Relaxed structures: UVC2

Films of UVC2 with (100) faces were cut to different thicknesses. Each has the bulk's composition, and bare surfaces. Indices refer to the conventional cell of the ordered crystal (Pnma). The in-plane lattice was held at the bulk's, and all atoms relaxed.

UVC2 (Pnma), relaxed in PBEsol:
{"group": "Pnma", "cell": {"a": 5.517, "b": 3.139, "c": 10.688}, "sites": [["C", "4c", 0.1693, 0.25, 0.7461], ["C", "4c", 0.2338, 0.25, 0.0092], ["U", "4c", 0.0782, 0.25, 0.359], ["V", "4c", 0.0777, 0.75, 0.1011]]}

The (100) surface of UVC2 (Pnma), 5.5 Å film, spin-polarized, relaxed in PBEsol:
16
Lattice="3.1395 0 0 0 10.6873 0 0 0 17.6598" pbc="T T F"
U 0.785 3.85 6.692
V 2.355 1.284 6.856
C 0.785 7.938 7.2
C 0.785 0.21 7.357
C 2.355 5.332 7.499
C 2.355 2.758 8.031
U 2.355 9.177 8.127
V 0.785 6.375 8.26
V 2.355 4.312 9.399
U 0.785 1.51 9.533
C 0.785 7.929 9.629
C 0.785 5.355 10.161
C 2.355 10.477 10.303
C 2.355 2.749 10.46
V 0.785 9.404 10.804
U 2.355 6.837 10.967

The (100) surface of UVC2 (Pnma), 5.5 Å film, spin-polarized, relaxed in r2SCAN (doubtful):
16
Lattice="3.1918 0 0 0 10.7395 0 0 0 17.6598" pbc="T T F"
U 0.798 3.955 6.574
V 2.394 1.235 6.801
C 0.798 7.969 7.191
C 0.798 0.228 7.363
C 2.394 5.416 7.535
C 2.394 2.752 7.914
U 2.394 9.168 8.116
V 0.798 6.436 8.3
V 2.394 4.303 9.36
U 0.798 1.571 9.544
C 0.798 7.988 9.746
C 0.798 5.323 10.124
C 2.394 10.511 10.297
C 2.394 2.771 10.469
V 0.798 9.504 10.859
U 2.394 6.785 11.086

The (100) surface of UVC2 (Pnma), 8.3 Å film, spin-polarized, relaxed in PBEsol:
24
Lattice="3.1395 0 0 0 10.6873 0 0 0 20.4186" pbc="T T F"
U 0.785 3.904 6.638
V 2.355 1.237 6.683
C 0.785 0.194 7.249
C 0.785 7.889 7.305
C 2.355 5.314 7.583
C 2.355 2.702 7.928
U 2.355 9.173 8.205
V 0.785 6.336 8.384
U 0.785 1.531 9.331
V 2.355 4.216 9.405
C 0.785 8.018 9.706
C 0.785 5.225 10.215
C 2.355 10.569 10.204
C 2.355 2.674 10.712
V 0.785 9.559 11.014
U 2.355 6.875 11.087
V 2.355 0.993 12.035
U 0.785 3.829 12.214
C 0.785 8.046 12.49
C 0.785 10.658 12.835
C 2.355 2.545 13.114
C 2.355 5.537 13.17
V 0.785 6.58 13.736
U 2.355 9.248 13.781

The (100) surface of UVC2 (Pnma), 11.0 Å film, spin-polarized, relaxed in PBEsol:
32
Lattice="3.1395 0 0 0 10.6873 0 0 0 23.1774" pbc="T T F"
U 0.785 3.931 6.611
V 2.355 1.238 6.674
C 0.785 0.21 7.25
C 0.785 7.962 7.33
C 2.355 5.363 7.539
C 2.355 2.712 7.904
U 2.355 9.205 8.267
V 0.785 6.378 8.368
U 0.785 1.537 9.32
V 2.355 4.246 9.328
C 0.785 8.049 9.749
C 0.785 5.239 10.152
C 2.355 10.608 10.28
C 2.355 2.707 10.688
U 2.355 6.868 11.102
V 0.785 9.611 11.102
V 2.355 1.076 12.075
U 0.785 3.82 12.075
C 0.785 7.981 12.489
C 0.785 0.08 12.897
C 2.355 5.448 13.025
C 2.355 2.638 13.429
V 0.785 6.442 13.849
U 2.355 9.15 13.857
V 2.355 4.309 14.81
U 0.785 1.482 14.91
C 0.785 7.975 15.273
C 0.785 5.324 15.638
C 2.355 2.725 15.847
C 2.355 10.477 15.927
V 0.785 9.45 16.503
U 2.355 6.757 16.566

The (100) surface of UVC2 (Pnma), 11.0 Å film, spin-polarized, relaxed in r2SCAN (doubtful):
32
Lattice="3.1918 0 0 0 10.7395 0 0 0 23.1774" pbc="T T F"
U 0.798 4.019 6.522
V 2.394 1.208 6.631
C 0.798 0.21 7.201
C 0.798 7.987 7.291
C 2.394 5.419 7.54
C 2.394 2.732 7.825
U 2.394 9.223 8.213
V 0.798 6.437 8.35
U 0.798 1.56 9.292
V 2.394 4.288 9.298
C 0.798 8.09 9.758
C 0.798 5.256 10.135
C 2.394 10.65 10.271
C 2.394 2.735 10.674
U 2.394 6.905 11.108
V 0.798 9.659 11.085
V 2.394 1.08 12.092
U 0.798 3.834 12.069
C 0.798 8.005 12.503
C 0.798 0.09 12.907
C 2.394 5.483 13.043
C 2.394 2.649 13.42
V 0.798 6.452 13.88
U 2.394 9.18 13.886
V 2.394 4.302 14.827
U 0.798 1.517 14.965
C 0.798 8.008 15.353
C 0.798 5.32 15.638
C 2.394 2.753 15.887
C 2.394 10.53 15.976
V 0.798 9.531 16.547
U 2.394 6.721 16.655

The (100) surface of UVC2 (Pnma), 13.8 Å film, spin-polarized, relaxed in PBEsol:
40
Lattice="3.1395 0 0 0 10.6873 0 0 0 25.9362" pbc="T T F"
U 0.785 3.924 6.612
V 2.355 1.217 6.669
C 0.785 0.19 7.244
C 0.785 7.941 7.332
C 2.355 5.352 7.547
C 2.355 2.699 7.896
U 2.355 9.181 8.271
V 0.785 6.363 8.381
U 0.785 1.522 9.305
V 2.355 4.231 9.331
C 0.785 8.02 9.76
C 0.785 5.226 10.159
C 2.355 10.58 10.258
C 2.355 2.698 10.687
U 2.355 6.849 11.137
V 0.785 9.586 11.099
V 2.355 1.057 12.02
U 0.785 3.821 12.069
C 0.785 7.954 12.513
C 0.785 0.077 12.859
C 2.355 5.42 13.077
C 2.355 2.61 13.423
V 0.785 6.401 13.917
U 2.355 9.165 13.868
U 0.785 1.506 14.799
V 2.355 4.242 14.838
C 0.785 8.042 15.249
C 0.785 5.237 15.678
C 2.355 10.569 15.777
C 2.355 2.676 16.177
U 2.355 6.865 16.631
V 0.785 9.574 16.606
V 2.355 1.019 17.555
U 0.785 3.837 17.666
C 0.785 8.043 18.04
C 0.785 0.008 18.389
C 2.355 2.598 18.604
C 2.355 5.533 18.693
V 0.785 6.56 19.267
U 2.355 9.268 19.324
